Relaxed structures: Cd2Zn3O5

A uniaxial stress strained Cd2Zn3O5 along [100]. Positive strain is tensile. Indices refer to the conventional cell of the ordered crystal (Cm). The atoms and the rest of the lattice relaxed, so that the only stress is the imposed one.

Cd2Zn3O5 (Cm), relaxed in HSE06:
{"group": "Cm", "cell": {"a": 11.244, "b": 3.348, "c": 8.262, "beta": 119.93}, "sites": [["Cd", "2a", 0.0107, 0, 0.0211], ["Cd", "2a", 0.3957, 0, 0.5864], ["O", "2a", 0.1124, 0.5, 0.6589], ["O", "2a", 0.2149, 0, 0.0477], ["O", "2a", 0.274, 0.5, 0.4115], ["O", "2a", 0.3927, 0, 0.8468], ["O", "2a", 0.4991, 0.5, 0.2787], ["Zn", "2a", 0.0971, 0.5, 0.4086], ["Zn", "2a", 0.2035, 0, 0.7996], ["Zn", "2a", 0.2999, 0.5, 0.1909]]}

Cd2Zn3O5 (Cm), relaxed in PBEsol:
{"group": "Cm", "cell": {"a": 11.202, "b": 3.326, "c": 8.226, "beta": 119.95}, "sites": [["Cd", "2a", 0.1038, 0.5, 0.4137], ["Cd", "2a", 0.4882, 0.5, 0.977], ["O", "2a", 0.0013, 0, 0.7199], ["O", "2a", 0.1077, 0.5, 0.1534], ["O", "2a", 0.2274, 0, 0.5906], ["O", "2a", 0.2845, 0.5, 0.9529], ["O", "2a", 0.3869, 0, 0.3407], ["Zn", "2a", 0.2005, 0, 0.8099], ["Zn", "2a", 0.2966, 0.5, 0.2008], ["Zn", "2a", 0.403, 0, 0.5911]]}

Cd2Zn3O5 (Cm), relaxed in r2SCAN:
{"group": "Cm", "cell": {"a": 11.237, "b": 3.335, "c": 8.243, "beta": 120.17}, "sites": [["Cd", "2a", 0.1044, 0.5, 0.4146], ["Cd", "2a", 0.4875, 0.5, 0.9758], ["O", "2a", 0.0014, 0, 0.7188], ["O", "2a", 0.1074, 0.5, 0.1534], ["O", "2a", 0.2288, 0, 0.5925], ["O", "2a", 0.2841, 0.5, 0.9531], ["O", "2a", 0.3867, 0, 0.3402], ["Zn", "2a", 0.2005, 0, 0.8105], ["Zn", "2a", 0.2961, 0.5, 0.2007], ["Zn", "2a", 0.4031, 0, 0.5904]]}

Cd2Zn3O5 (Cm), -2.4% uniaxial strain along [100], relaxed in HSE06:
{"group": "Cm", "cell": {"a": 10.975, "b": 3.352, "c": 8.267, "beta": 118.44}, "sites": [["Cd", "2a", 0.1062, 0.5, 0.4147], ["Cd", "2a", 0.4923, 0.5, 0.9805], ["O", "2a", 0.1054, 0.5, 0.1529], ["O", "2a", 0.2237, 0, 0.5872], ["O", "2a", 0.2833, 0.5, 0.9516], ["O", "2a", 0.3858, 0, 0.3404], ["O", "2a", 0.4994, 0.5, 0.7202], ["Zn", "2a", 0.2015, 0, 0.8099], ["Zn", "2a", 0.2981, 0.5, 0.2008], ["Zn", "2a", 0.4042, 0, 0.5917]]}

Cd2Zn3O5 (Cm), -2.4% uniaxial strain along [100], relaxed in PBEsol:
{"group": "Cm", "cell": {"a": 10.933, "b": 3.33, "c": 8.234, "beta": 118.38}, "sites": [["Cd", "2a", 0.1059, 0.5, 0.415], ["Cd", "2a", 0.4914, 0.5, 0.9786], ["O", "2a", 0.1056, 0.5, 0.153], ["O", "2a", 0.225, 0, 0.5891], ["O", "2a", 0.2826, 0.5, 0.9522], ["O", "2a", 0.3848, 0, 0.3397], ["O", "2a", 0.4997, 0.5, 0.7184], ["Zn", "2a", 0.2021, 0, 0.8111], ["Zn", "2a", 0.2983, 0.5, 0.2014], ["Zn", "2a", 0.4045, 0, 0.5913]]}

Cd2Zn3O5 (Cm), -2.4% uniaxial strain along [100], relaxed in r2SCAN:
{"group": "Cm", "cell": {"a": 10.966, "b": 3.338, "c": 8.251, "beta": 118.56}, "sites": [["Cd", "2a", 0.0092, 0, 0.0224], ["Cd", "2a", 0.3937, 0, 0.5842], ["O", "2a", 0.0001, 0, 0.2825], ["O", "2a", 0.1153, 0.5, 0.6606], ["O", "2a", 0.2178, 0, 0.0476], ["O", "2a", 0.2738, 0.5, 0.4092], ["O", "2a", 0.3946, 0, 0.847], ["Zn", "2a", 0.0954, 0.5, 0.4092], ["Zn", "2a", 0.2022, 0, 0.7988], ["Zn", "2a", 0.298, 0.5, 0.1885]]}

Cd2Zn3O5 (Cm), -1.2% uniaxial strain along [100], relaxed in HSE06:
{"group": "Cm", "cell": {"a": 11.11, "b": 3.35, "c": 8.263, "beta": 119.17}, "sites": [["Cd", "2a", 0.1052, 0.5, 0.4142], ["Cd", "2a", 0.4908, 0.5, 0.9798], ["O", "2a", 0.0002, 0, 0.7207], ["O", "2a", 0.1064, 0.5, 0.153], ["O", "2a", 0.2248, 0, 0.5878], ["O", "2a", 0.2842, 0.5, 0.952], ["O", "2a", 0.3868, 0, 0.3407], ["Zn", "2a", 0.2007, 0, 0.8095], ["Zn", "2a", 0.2973, 0.5, 0.2006], ["Zn", "2a", 0.4035, 0, 0.5915]]}

Cd2Zn3O5 (Cm), -1.2% uniaxial strain along [100], relaxed in PBEsol:
{"group": "Cm", "cell": {"a": 11.067, "b": 3.328, "c": 8.228, "beta": 119.13}, "sites": [["Cd", "2a", 0.1048, 0.5, 0.4144], ["Cd", "2a", 0.4898, 0.5, 0.9779], ["O", "2a", 0.0006, 0, 0.7191], ["O", "2a", 0.1067, 0.5, 0.1532], ["O", "2a", 0.2262, 0, 0.5898], ["O", "2a", 0.2836, 0.5, 0.9525], ["O", "2a", 0.3859, 0, 0.3402], ["Zn", "2a", 0.2013, 0, 0.8105], ["Zn", "2a", 0.2975, 0.5, 0.2011], ["Zn", "2a", 0.4037, 0, 0.5912]]}

Cd2Zn3O5 (Cm), -1.2% uniaxial strain along [100], relaxed in r2SCAN:
{"group": "Cm", "cell": {"a": 11.101, "b": 3.336, "c": 8.246, "beta": 119.33}, "sites": [["Cd", "2a", 0.1053, 0.5, 0.4153], ["Cd", "2a", 0.4892, 0.5, 0.9768], ["O", "2a", 0.0006, 0, 0.7181], ["O", "2a", 0.1064, 0.5, 0.1532], ["O", "2a", 0.2275, 0, 0.5915], ["O", "2a", 0.2832, 0.5, 0.9527], ["O", "2a", 0.3858, 0, 0.3398], ["Zn", "2a", 0.2012, 0, 0.811], ["Zn", "2a", 0.2969, 0.5, 0.201], ["Zn", "2a", 0.4038, 0, 0.5906]]}

Cd2Zn3O5 (Cm), +1.2% uniaxial strain along [100], relaxed in HSE06:
{"group": "Cm", "cell": {"a": 11.38, "b": 3.347, "c": 8.265, "beta": 120.76}, "sites": [["Cd", "2a", 0.1034, 0.5, 0.413], ["Cd", "2a", 0.4878, 0.5, 0.978], ["O", "2a", 0.0016, 0, 0.722], ["O", "2a", 0.1081, 0.5, 0.1535], ["O", "2a", 0.2271, 0, 0.5894], ["O", "2a", 0.2858, 0.5, 0.9527], ["O", "2a", 0.3885, 0, 0.3415], ["Zn", "2a", 0.1994, 0, 0.8087], ["Zn", "2a", 0.2957, 0.5, 0.2], ["Zn", "2a", 0.4024, 0, 0.5912]]}

Cd2Zn3O5 (Cm), +1.2% uniaxial strain along [100], relaxed in PBEsol:
{"group": "Cm", "cell": {"a": 11.336, "b": 3.324, "c": 8.226, "beta": 120.79}, "sites": [["Cd", "2a", 0.1029, 0.5, 0.413], ["Cd", "2a", 0.4867, 0.5, 0.9761], ["O", "2a", 0.0021, 0, 0.7207], ["O", "2a", 0.1087, 0.5, 0.1537], ["O", "2a", 0.2287, 0, 0.5914], ["O", "2a", 0.2853, 0.5, 0.9533], ["O", "2a", 0.3878, 0, 0.3411], ["Zn", "2a", 0.1997, 0, 0.8092], ["Zn", "2a", 0.2957, 0.5, 0.2005], ["Zn", "2a", 0.4024, 0, 0.591]]}

Cd2Zn3O5 (Cm), +1.2% uniaxial strain along [100], relaxed in r2SCAN:
{"group": "Cm", "cell": {"a": 11.371, "b": 3.335, "c": 8.245, "beta": 121.07}, "sites": [["Cd", "2a", 0.1035, 0.5, 0.414], ["Cd", "2a", 0.4859, 0.5, 0.9747], ["O", "2a", 0.002, 0, 0.7196], ["O", "2a", 0.1083, 0.5, 0.1536], ["O", "2a", 0.2301, 0, 0.5936], ["O", "2a", 0.2849, 0.5, 0.9535], ["O", "2a", 0.3877, 0, 0.3406], ["Zn", "2a", 0.1997, 0, 0.8099], ["Zn", "2a", 0.2952, 0.5, 0.2003], ["Zn", "2a", 0.4025, 0, 0.5902]]}

Cd2Zn3O5 (Cm), +2.4% uniaxial strain along [100], relaxed in HSE06:
{"group": "Cm", "cell": {"a": 11.515, "b": 3.346, "c": 8.27, "beta": 121.62}, "sites": [["Cd", "2a", 0.1027, 0.5, 0.4123], ["Cd", "2a", 0.4864, 0.5, 0.977], ["O", "2a", 0.0022, 0, 0.7228], ["O", "2a", 0.1089, 0.5, 0.1537], ["O", "2a", 0.2283, 0, 0.5904], ["O", "2a", 0.2866, 0.5, 0.9531], ["O", "2a", 0.3893, 0, 0.3419], ["Zn", "2a", 0.1988, 0, 0.8082], ["Zn", "2a", 0.2949, 0.5, 0.1996], ["Zn", "2a", 0.4019, 0, 0.591]]}

Cd2Zn3O5 (Cm), +2.4% uniaxial strain along [100], relaxed in PBEsol:
{"group": "Cm", "cell": {"a": 11.471, "b": 3.324, "c": 8.229, "beta": 121.72}, "sites": [["Cd", "2a", 0.1021, 0.5, 0.4122], ["Cd", "2a", 0.4851, 0.5, 0.975], ["O", "2a", 0.0027, 0, 0.7215], ["O", "2a", 0.1095, 0.5, 0.154], ["O", "2a", 0.23, 0, 0.5925], ["O", "2a", 0.2861, 0.5, 0.9536], ["O", "2a", 0.3887, 0, 0.3417], ["Zn", "2a", 0.199, 0, 0.8085], ["Zn", "2a", 0.2949, 0.5, 0.2], ["Zn", "2a", 0.4018, 0, 0.5908]]}

Cd2Zn3O5 (Cm), +2.4% uniaxial strain along [100], relaxed in r2SCAN:
{"group": "Cm", "cell": {"a": 11.507, "b": 3.336, "c": 8.249, "beta": 122.05}, "sites": [["Cd", "2a", 0.1028, 0.5, 0.4132], ["Cd", "2a", 0.4842, 0.5, 0.9734], ["O", "2a", 0.0026, 0, 0.7204], ["O", "2a", 0.1092, 0.5, 0.1539], ["O", "2a", 0.2316, 0, 0.5949], ["O", "2a", 0.2857, 0.5, 0.9539], ["O", "2a", 0.3886, 0, 0.3411], ["Zn", "2a", 0.199, 0, 0.8093], ["Zn", "2a", 0.2944, 0.5, 0.1999], ["Zn", "2a", 0.402, 0, 0.5899]]}

Cd2Zn3O5 (Cm), +2.4% uniaxial strain along [100], other dimensions held, relaxed in HSE06:
{"group": "Cm", "cell": {"a": 11.515, "b": 3.348, "c": 8.312, "beta": 120.54}, "sites": [["Cd", "2a", 0.012, 0, 0.0208], ["Cd", "2a", 0.3973, 0, 0.5877], ["O", "2a", 0.111, 0.5, 0.6578], ["O", "2a", 0.2135, 0, 0.0475], ["O", "2a", 0.2733, 0.5, 0.4118], ["O", "2a", 0.391, 0, 0.8462], ["O", "2a", 0.4978, 0.5, 0.2767], ["Zn", "2a", 0.098, 0.5, 0.4085], ["Zn", "2a", 0.2048, 0, 0.8005], ["Zn", "2a", 0.3012, 0.5, 0.1924]]}

Cd2Zn3O5 (Cm), +2.4% uniaxial strain along [100], other dimensions held, relaxed in PBEsol:
{"group": "Cm", "cell": {"a": 11.471, "b": 3.326, "c": 8.276, "beta": 120.54}, "sites": [["Cd", "2a", 0.1022, 0.5, 0.4122], ["Cd", "2a", 0.4869, 0.5, 0.9775], ["O", "2a", 0.0026, 0, 0.7221], ["O", "2a", 0.1096, 0.5, 0.154], ["O", "2a", 0.2282, 0, 0.5901], ["O", "2a", 0.2859, 0.5, 0.953], ["O", "2a", 0.3884, 0, 0.3419], ["Zn", "2a", 0.1989, 0, 0.8079], ["Zn", "2a", 0.2953, 0.5, 0.1999], ["Zn", "2a", 0.4019, 0, 0.5914]]}

Cd2Zn3O5 (Cm), +2.4% uniaxial strain along [100], other dimensions held, relaxed in r2SCAN:
{"group": "Cm", "cell": {"a": 11.506, "b": 3.335, "c": 8.294, "beta": 120.75}, "sites": [["Cd", "2a", 0.1027, 0.5, 0.4132], ["Cd", "2a", 0.4862, 0.5, 0.9763], ["O", "2a", 0.0026, 0, 0.7211], ["O", "2a", 0.1094, 0.5, 0.154], ["O", "2a", 0.2295, 0, 0.592], ["O", "2a", 0.2855, 0.5, 0.9532], ["O", "2a", 0.3883, 0, 0.3415], ["Zn", "2a", 0.1989, 0, 0.8085], ["Zn", "2a", 0.2948, 0.5, 0.1997], ["Zn", "2a", 0.402, 0, 0.5906]]}
